Relaxed structures: LaYO3

Films of LaYO3 with (11-20) faces were cut to different thicknesses. Each has the bulk's composition, and bare surfaces. Indices refer to the conventional cell of the ordered crystal (P-3m1). The in-plane lattice was held at the bulk's, and all atoms relaxed.

The (11-20) surface of LaYO3 (P-3m1), 3.8 Å film, relaxed in LDA:
20
Lattice="11.666 0 0 0 6.4979 0 0 0 14.8758" pbc="T T F"
O 6.571 1.1 6.409
O 5.095 5.398 6.409
O 0.824 1.062 6.47
O 10.842 5.436 6.47
La 10.181 1.196 6.564
La 1.485 5.302 6.564
Y 4.434 1.077 6.814
Y 7.232 5.421 6.814
O 3.026 3.065 6.937
O 8.64 3.433 6.937
O 8.64 0.184 7.939
O 3.026 6.314 7.939
Y 7.232 2.172 8.062
Y 4.434 4.326 8.062
La 1.485 2.053 8.312
La 10.181 4.445 8.312
O 10.842 2.187 8.405
O 0.824 4.311 8.405
O 5.095 2.149 8.467
O 6.571 4.349 8.467

The (11-20) surface of LaYO3 (P-3m1), 5.6 Å film, relaxed in LDA:
30
Lattice="11.666 0 0 0 6.4979 0 0 0 16.7516" pbc="T T F"
O 0.794 1.047 6.361
O 10.872 5.451 6.361
O 6.8 0.968 6.481
La 10.183 1.052 6.486
La 1.483 5.445 6.486
O 4.866 5.53 6.481
Y 4.609 1.167 6.64
Y 7.057 5.331 6.64
O 3.199 2.987 6.856
O 8.467 3.511 6.856
O 8.768 0.021 8.376
La 1.591 2.118 8.376
O 5.233 2.1 8.376
O 10.767 2.064 8.376
Y 7.392 2.219 8.376
Y 4.274 4.279 8.376
O 0.899 4.434 8.376
O 6.433 4.398 8.376
La 10.075 4.38 8.376
O 2.898 6.477 8.376
O 3.199 2.987 9.896
O 8.467 3.511 9.896
Y 4.609 1.167 10.111
Y 7.057 5.331 10.111
O 6.8 0.968 10.271
La 10.183 1.052 10.265
La 1.483 5.445 10.265
O 4.866 5.53 10.271
O 0.794 1.047 10.39
O 10.872 5.451 10.39

The (11-20) surface of LaYO3 (P-3m1), 7.5 Å film, relaxed in LDA:
40
Lattice="11.666 0 0 0 6.4979 0 0 0 18.6274" pbc="T T F"
O 0.807 1.05 6.327
O 10.859 5.448 6.327
O 6.628 1.045 6.538
La 10.18 1.112 6.453
La 1.486 5.386 6.453
O 5.038 5.453 6.538
Y 4.47 1.105 6.78
Y 7.196 5.393 6.78
O 3.12 3.101 6.851
O 8.546 3.397 6.851
O 8.701 0.018 8.152
O 2.965 6.48 8.152
La 1.541 2.117 8.255
O 10.796 2.114 8.297
Y 7.251 2.172 8.25
Y 4.415 4.326 8.25
O 0.87 4.384 8.297
La 10.125 4.381 8.255
O 5.007 2.172 8.49
O 6.659 4.326 8.49
O 6.659 1.077 10.137
O 5.007 5.421 10.137
O 0.87 1.135 10.331
O 10.796 5.363 10.331
Y 4.415 1.077 10.377
La 10.125 1.132 10.372
La 1.541 5.366 10.372
Y 7.251 5.421 10.377
O 2.965 3.231 10.476
O 8.701 3.267 10.476
O 8.546 0.148 11.777
Y 7.196 2.144 11.848
Y 4.47 4.354 11.848
O 3.12 6.35 11.777
O 5.038 2.204 12.089
O 6.628 4.294 12.089
La 1.486 2.137 12.174
La 10.18 4.361 12.174
O 10.859 2.199 12.3
O 0.807 4.299 12.3
